Relaxed structures: Y2AlSi2

One point defect at a time was put into strained Y2AlSi2: Al vacancy; Y-on-Al antisite; Y vacancy. The perfect cell has 35 atoms. Its lattice was held, and the atoms relaxed.

Y2AlSi2 (C2/m), under +1.5% of biaxial strain in the (001) plane, relaxed in PBEsol (GPAW):
{"group": "C2/m", "cell": {"a": 7.066, "b": 8.576, "c": 4.109, "beta": 125.55}, "sites": [["Al", "2a", 0, 0, 0], ["Si", "4i", 0.2105, 0.5, 0.2103], ["Y", "4h", 0, 0.2896, 0.5]]}

A neutral Al vacancy in Y2AlSi2 (C2/m), under +1.5% of biaxial strain in the (001) plane, 35-atom cell, relaxed in PBEsol (GPAW):
{"group": "C2/m", "cell": {"a": 17.728, "b": 8.576, "c": 10.028, "beta": 111.58}, "sites": [["Al", "4i", 0.0721, 0.5, 0.7134], ["Al", "4i", 0.1429, 0, 0.428], ["Al", "4i", 0.2152, 0.5, 0.1428], ["Si", "4i", 0.013, 0, 0.7474], ["Si", "4i", 0.0599, 0.5, 0.97], ["Si", "4i", 0.0821, 0.5, 0.4568], ["Si", "4i", 0.1315, 0, 0.6825], ["Si", "4i", 0.1523, 0, 0.169], ["Si", "4i", 0.2019, 0.5, 0.3966], ["Si", "4i", 0.2259, 0.5, 0.8853], ["Y", "4h", 0, 0.2096, 0.5], ["Y", "8j", 0.0713, 0.2873, 0.215], ["Y", "8j", 0.1451, 0.2096, 0.9273], ["Y", "8j", 0.2146, 0.2905, 0.6419]]}

A neutral Y-on-Al antisite in Y2AlSi2 (C2/m), under +1.5% of biaxial strain in the (001) plane, 35-atom cell, relaxed in PBEsol (GPAW):
{"group": "C2/m", "cell": {"a": 17.728, "b": 8.576, "c": 10.028, "beta": 111.58}, "sites": [["Al", "4i", 0.0712, 0.5, 0.714], ["Al", "4i", 0.1431, 0, 0.429], ["Al", "4i", 0.2139, 0.5, 0.1432], ["Si", "4i", 0.0127, 0, 0.7353], ["Si", "4i", 0.0599, 0.5, 0.9702], ["Si", "4i", 0.083, 0.5, 0.4602], ["Si", "4i", 0.134, 0, 0.6824], ["Si", "4i", 0.1599, 0, 0.1786], ["Si", "4i", 0.2035, 0.5, 0.3986], ["Si", "4i", 0.2229, 0.5, 0.8865], ["Y", "2a", 0, 0, 0], ["Y", "4h", 0, 0.2116, 0.5], ["Y", "8j", 0.073, 0.2936, 0.2195], ["Y", "8j", 0.1452, 0.2103, 0.927], ["Y", "8j", 0.2128, 0.2893, 0.6396]]}

A neutral Y vacancy in Y2AlSi2 (C2/m), under +1.5% of biaxial strain in the (001) plane, 35-atom cell, relaxed in PBEsol (GPAW):
{"group": "C2", "cell": {"a": 17.728, "b": 8.576, "c": 10.028, "beta": 111.58}, "sites": [["Al", "2b", 0, 0.8559, 0.5], ["Al", "4c", 0.0701, 0.3606, 0.212], ["Al", "4c", 0.1438, 0.8549, 0.929], ["Al", "4c", 0.214, 0.3566, 0.6425], ["Si", "4c", 0.0123, 0.8574, 0.2498], ["Si", "4c", 0.0601, 0.3553, 0.4694], ["Si", "4c", 0.082, 0.3609, 0.9595], ["Si", "4c", 0.1337, 0.8579, 0.1891], ["Si", "4c", 0.1557, 0.8556, 0.6751], ["Si", "4c", 0.2024, 0.3567, 0.8985], ["Si", "4c", 0.2237, 0.3557, 0.385], ["Y", "2a", 0, 0.6619, 0], ["Y", "4c", 0.0705, 0.1453, 0.7185], ["Y", "4c", 0.072, 0.5668, 0.7156], ["Y", "4c", 0.1431, 0.0655, 0.4327], ["Y", "4c", 0.1432, 0.6464, 0.4302], ["Y", "4c", 0.2104, 0.1447, 0.141], ["Y", "4c", 0.2144, 0.5671, 0.1418]]}
